Tetragonal In2SrF4 from first principles

In2SrF4 was modelled from In2PbF4 (I4/mmm) by replacing Pb by Sn, then replacing Sn by Sr.

Method
rVV10: plane-wave DFT (Quantum ESPRESSO), gave the structure
HSE06: hybrid DFT (our DFT code), at the rVV10 geometry
r2SCAN+rVV10: meta-GGA DFT (our DFT code), relaxed for itself

Computing times, on virtual CPUs of a shared AMD EPYC server
Method | k-points | One run
rVV10 (Quantum ESPRESSO) | 6×6×6 | not given
r2SCAN+rVV10 (our DFT code) | 6×6×6 | 16 s on 1 CPU
HSE06 (our DFT code) | 3×3×3 | 22 s on 1 CPU
One run is the wall time to compute the 7-atom cell from scratch, at fixed geometry with those k-points, plus any analysis of its bands, orbitals and charges, which differs between methods.

The geometry comes from the rVV10 functional, which tends to make lattice constants too large, by up to about 3%.

Structure
The crystal is tetragonal (I4/mmm). Its primitive cell in JSON:
{"lattice_angstrom": [[0.0, -4.1028, 0.0], [-4.1028, 0.0, 0.0], [2.0514, -2.0514, -7.9009]], "species": ["F", "F", "F", "F", "In", "In", "Sr"], "fractional": [[0.5917, 0.9083, 0.8167], [0.4083, 0.0917, 0.1833], [0.0917, 0.4083, 0.8167], [0.9083, 0.5917, 0.1833], [0.3204, 0.6796, 0.3592], [0.6796, 0.3204, 0.6408], [0.0, 0.0, 0.0]]}

Properties
Band gap (eV): rVV10 gives 1.83, HSE06 gives 2.20, r2SCAN+rVV10 gives 1.39
Formation energy (eV/atom): rVV10 gives −2.850, r2SCAN+rVV10 gives −2.900
Volume per atom (Å³): rVV10 gives 19.00, r2SCAN+rVV10 gives 17.89
Bulk modulus (GPa): r2SCAN+rVV10 gives 35

In rVV10 the gap is indirect; the valence edge is mainly In s and F p; the conduction edge is mainly In p. VdW-DF2 in the program VASP disagrees on the volume per atom, giving 21.49 Å³.

Stability
At 0 K, rVV10 finds no imaginary vibration at the zone centre.